Relaxed structures: InGaZnO4

Films of InGaZnO4 with (11-20) faces were cut to different thicknesses. Each has the bulk's composition, and bare surfaces. Indices refer to the conventional cell of the ordered crystal (R3m). The in-plane lattice was held at the bulk's, and all atoms relaxed.

InGaZnO4 (R3m), relaxed in LDA (Quantum ESPRESSO):
{"group": "R3m", "cell": {"a": 3.278, "c": 25.484}, "sites": [["Ga", "3a", 0, 0, 0.2129], ["In", "3a", 0, 0, 0.9971], ["O", "3a", 0, 0, 0.1361], ["O", "3a", 0, 0, 0.289], ["O", "3a", 0, 0, 0.7048], ["O", "3a", 0, 0, 0.8789], ["Zn", "3a", 0, 0, 0.7811]]}

The (11-20) surface of InGaZnO4 (R3m), 4.9 Å film, relaxed in LDA (Quantum ESPRESSO):
21
Lattice="8.7026 0.0002 0 -1.2346 5.5411 0 0 0 16.2856" pbc="T T F"
O 0.883 1.305 6.396
O 4.552 1.872 6.476
O 2.504 3.648 6.511
O 6.754 4.169 6.537
Ga 2.687 1.836 6.636
In -0.486 2.782 6.588
Zn 4.877 3.741 6.682
O 2.795 0.698 8.143
Zn 5.406 1.216 8.143
O 7.363 1.54 8.143
O 0.31 3.963 8.143
Ga 2.237 4.478 8.143
O 4.225 4.837 8.143
In -1.135 5.515 8.143
Ga 2.687 1.836 9.65
Zn 4.877 3.741 9.603
In -0.486 2.782 9.698
O 6.754 4.169 9.749
O 4.552 1.872 9.81
O 2.504 3.648 9.775
O 0.883 1.305 9.889

The (11-20) surface of InGaZnO4 (R3m), 6.6 Å film, relaxed in LDA (Quantum ESPRESSO):
28
Lattice="8.7026 0.0002 0 -1.2346 5.5411 0 0 0 17.9283" pbc="T T F"
O 0.938 1.141 6.397
O 4.465 2.001 6.387
O 1.97 3.523 6.539
O 6.911 4.151 6.497
Ga 2.658 1.796 6.653
In -0.191 2.873 6.73
Zn 5.131 3.7 6.796
In 8.683 0.009 8.01
Zn 5.371 1.183 7.999
O 7.284 1.628 8.066
Ga 2.165 4.44 8.117
O 4.146 4.739 8.072
O 3.12 0.748 8.196
O 0.242 4.086 8.42
O 0.86 1.316 9.508
O 2.503 3.519 9.733
Ga 2.782 1.67 9.811
O 4.763 1.968 9.856
In 8.065 2.78 9.918
Zn 4.754 3.953 9.929
O 6.667 4.398 9.863
Zn 5.749 0.93 11.132
In 0.426 0.102 11.198
Ga 2.041 4.566 11.275
O 2.588 0.752 11.389
O 7.528 1.381 11.431
O 0.321 3.911 11.531
O 3.848 4.772 11.541

The (11-20) surface of InGaZnO4 (R3m), 8.2 Å film, relaxed in LDA (Quantum ESPRESSO):
35
Lattice="8.7026 0.0002 0 -1.2346 5.5411 0 0 0 19.5711" pbc="T T F"
O 0.946 1.139 6.411
O 4.485 1.996 6.439
O 1.996 3.522 6.52
O 6.928 4.171 6.518
Ga 2.674 1.799 6.649
In -0.185 2.875 6.653
Zn 5.148 3.718 6.782
Zn 5.402 1.189 8.045
O 7.334 1.61 8.04
O 4.099 4.761 8.013
In 0.07 0.017 8.089
Ga 2.153 4.42 8.131
O 3 0.715 8.191
O 0.264 4.014 8.369
O 0.833 1.245 9.786
Ga 2.751 1.631 9.786
O 4.772 1.971 9.786
In 7.957 2.751 9.786
O 2.568 3.521 9.786
Zn 4.741 3.972 9.786
O 6.619 4.448 9.786
O 0.264 4.014 11.203
O 3 0.715 11.38
Ga 2.153 4.42 11.44
In 0.07 0.017 11.482
Zn 5.402 1.189 11.526
O 7.334 1.61 11.531
O 4.099 4.761 11.558
Zn 5.148 3.718 12.789
Ga 2.674 1.799 12.922
In -0.185 2.875 12.918
O 4.485 1.996 13.132
O 1.996 3.522 13.052
O 6.928 4.171 13.054
O 0.946 1.139 13.161
